Relaxed structures: Sr2SbVO6

A uniaxial stress strained Sr2SbVO6 along [100]. Positive strain is tensile. Indices refer to the conventional cell of the ordered crystal (Pm). The atoms and the rest of the lattice relaxed, so that the only stress is the imposed one.

Sr2SbVO6 (Pm), spin-polarized, unstable to distortion according to a learned potential, relaxed in PBE (VASP):
{"group": "Pm", "cell": {"a": 3.883, "b": 6.155, "c": 7.089, "beta": 105.66}, "sites": [["O", "1a", 0.5275, 0, 0.0416], ["O", "1b", 0.4931, 0.5, 0.929], ["O", "2c", 0.1705, 0.2351, 0.3322], ["O", "2c", 0.8447, 0.2727, 0.6937], ["Sb", "1a", 0.0756, 0, 0.1388], ["Sr", "1a", 0.3256, 0, 0.6558], ["Sr", "1b", 0.6772, 0.5, 0.3438], ["V", "1b", 0.8707, 0.5, 0.8393]]}

Sr2SbVO6 (Pm), -2% uniaxial strain along [100], spin-polarized, relaxed in PBE (VASP):
{"group": "Pm", "cell": {"a": 3.805, "b": 6.199, "c": 7.134, "beta": 105.26}, "sites": [["O", "1a", 0.5243, 0, 0.035], ["O", "1b", 0.485, 0.5, 0.9297], ["O", "2c", 0.1706, 0.2329, 0.3325], ["O", "2c", 0.8457, 0.2749, 0.6941], ["Sb", "1a", 0.0761, 0, 0.1397], ["Sr", "1a", 0.3253, 0, 0.654], ["Sr", "1b", 0.6789, 0.5, 0.3481], ["V", "1b", 0.878, 0.5, 0.8403]]}

Sr2SbVO6 (Pm), -1% uniaxial strain along [100], spin-polarized, relaxed in PBE (VASP):
{"group": "Pm", "cell": {"a": 3.844, "b": 6.177, "c": 7.109, "beta": 105.43}, "sites": [["O", "1a", 0.5263, 0, 0.0384], ["O", "1b", 0.4884, 0.5, 0.9293], ["O", "2c", 0.1706, 0.234, 0.3323], ["O", "2c", 0.8453, 0.2739, 0.6939], ["Sb", "1a", 0.076, 0, 0.1392], ["Sr", "1a", 0.3255, 0, 0.6549], ["Sr", "1b", 0.678, 0.5, 0.3459], ["V", "1b", 0.8741, 0.5, 0.8399]]}

Sr2SbVO6 (Pm), +1% uniaxial strain along [100], spin-polarized, relaxed in PBE (VASP):
{"group": "Pm", "cell": {"a": 3.922, "b": 6.135, "c": 7.067, "beta": 105.87}, "sites": [["O", "1a", 0.5291, 0, 0.0444], ["O", "1b", 0.4961, 0.5, 0.929], ["O", "2c", 0.1707, 0.2362, 0.3321], ["O", "2c", 0.8442, 0.2719, 0.6934], ["Sb", "1a", 0.0758, 0, 0.1384], ["Sr", "1a", 0.3256, 0, 0.6568], ["Sr", "1b", 0.6765, 0.5, 0.3418], ["V", "1b", 0.8672, 0.5, 0.8388]]}

Sr2SbVO6 (Pm), +2% uniaxial strain along [100], spin-polarized, relaxed in PBE (VASP):
{"group": "Pm", "cell": {"a": 3.961, "b": 6.112, "c": 7.052, "beta": 106.07}, "sites": [["O", "1a", 0.5304, 0, 0.0474], ["O", "1b", 0.4995, 0.5, 0.9283], ["O", "2c", 0.1708, 0.2373, 0.3323], ["O", "2c", 0.8436, 0.2708, 0.693], ["Sb", "1a", 0.0756, 0, 0.1384], ["Sr", "1a", 0.3259, 0, 0.6577], ["Sr", "1b", 0.6756, 0.5, 0.3397], ["V", "1b", 0.8644, 0.5, 0.8379]]}

Sr2SbVO6 (Pm), +2% uniaxial strain along [100], other dimensions held, spin-polarized, relaxed in PBE (VASP):
{"group": "Pm", "cell": {"a": 3.961, "b": 6.156, "c": 7.099, "beta": 105.95}, "sites": [["O", "1a", 0.5303, 0, 0.0477], ["O", "1b", 0.5005, 0.5, 0.9277], ["O", "2c", 0.1708, 0.2363, 0.3324], ["O", "2c", 0.8431, 0.2717, 0.6928], ["Sb", "1a", 0.0762, 0, 0.1401], ["Sr", "1a", 0.326, 0, 0.6581], ["Sr", "1b", 0.6759, 0.5, 0.3399], ["V", "1b", 0.8632, 0.5, 0.8362]]}
